Relaxed structures: MnO2

Biaxial strain was applied to MnO2 in the (001) plane. Positive strain is tensile. The atoms and the rest of the lattice relaxed, so that the only stress is the imposed one.

MnO2 (P42nm), +1% biaxial strain in the (001) plane, spin-polarized, relaxed in PBE (VASP):
{"group": "P4_2nm", "cell": {"a": 4.483, "c": 2.849}, "sites": [["Mn", "2a", 0, 0, 0.9957], ["O", "4c", 0.1948, 0.8052, 0.5021]]}

MnO2 (P42nm), +2% biaxial strain in the (001) plane, spin-polarized, relaxed in PBE (VASP):
{"group": "P4_2nm", "cell": {"a": 4.527, "c": 2.829}, "sites": [["Mn", "2a", 0, 0, 0.996], ["O", "4c", 0.1949, 0.8051, 0.502]]}

MnO2 (P42nm), +2% biaxial strain in the (001) plane, other dimensions held, spin-polarized, relaxed in PBE (VASP):
{"group": "P4_2nm", "cell": {"a": 4.527, "c": 2.87}, "sites": [["Mn", "2a", 0, 0, 0.996], ["O", "4c", 0.1938, 0.8062, 0.502]]}
